Crystal record: Cd3Hg3Be2Zn4S12 (Cm)

Cd3Hg3Be2Zn4S12 was derived from CdHgZn2S4 (P3m1; itself made from ZnS by substitution) by replacing 33.3% of the Zn by Be in an ordered pattern.

We optimised the atoms and lattice with plane-wave r2SCAN in VASP, keeping the symmetry. We then ran the hybrid HSE06@PBE (GPAW) on the result. For comparison we relaxed it with PBE (GPAW).

Computing times, on virtual CPUs of a shared server
Method | k-points | One run
r2SCAN (VASP) | 3×3×2 | not given
r2SCAN (GPAW) | 3×3×2 | 13 min on 8 CPUs
PBE (GPAW) | 3×3×2 | 4.3 min on 8 CPUs
GLLB-SC (GPAW) | 3×3×2 | 3.1 min on 4 CPUs
HSE06@PBE (GPAW) | 2×2×1 | 2.5 min on 6 CPUs
One run is the wall time to compute the 24-atom cell from scratch, at fixed geometry with those k-points, plus any analysis of its bands, orbitals and charges, which differs between methods.

Spin-orbit coupling is left out of the properties listed below, though the crystal holds Hg. The formation energy's elemental references include the S8 molecule.

Monoclinic, Cm (No. 8), with a = 6.747 Å, b = 11.680 Å, c = 13.104 Å, β = 90.1°
S 4b (0.156, 0.1562, 0.9398), 2a (0.688, 0, 0.9279), 2a (0.329, 0, 0.4314), 4b (0.335, 0.3303, 0.4313), 2a (0.978, 0, 0.7090), 4b (0.012, 0.3442, 0.7140), 2a (0.996, 0, 0.1482), 4b (0.001, 0.3349, 0.1627)
Zn 4b (0.165, 0.1642, 0.7634), 4b (0.002, 0.3354, 0.9872)
Be 2a (0.673, 0, 0.7654), 2a (0.999, 0, 0.9882)
Cd 2a (0.323, 0, 0.2401), 4b (0.338, 0.3354, 0.2400)
Hg 2a (0.994, 0, 0.5184), 4b (0.003, 0.3361, 0.5222)

At 0 K, the machine-learned potential PET-OMat-S+D3(BJ) finds no imaginary vibration at the zone centre.

Property | Method and value
Band gap (eV) | r2SCAN gives 1.18, HSE06@PBE gives 1.73, PBE gives 0.79
Formation energy (eV/atom) | r2SCAN gives −0.705, PBE gives −0.591
Volume per atom (Å³) | r2SCAN gives 21.51, PBE gives 22.06
Harmonic-mean electron mass (m_e) | r2SCAN gives 0.171

In r2SCAN the gap is direct in this ordered cell; the valence edge is mainly S p; the conduction edge is mainly S s and Hg s.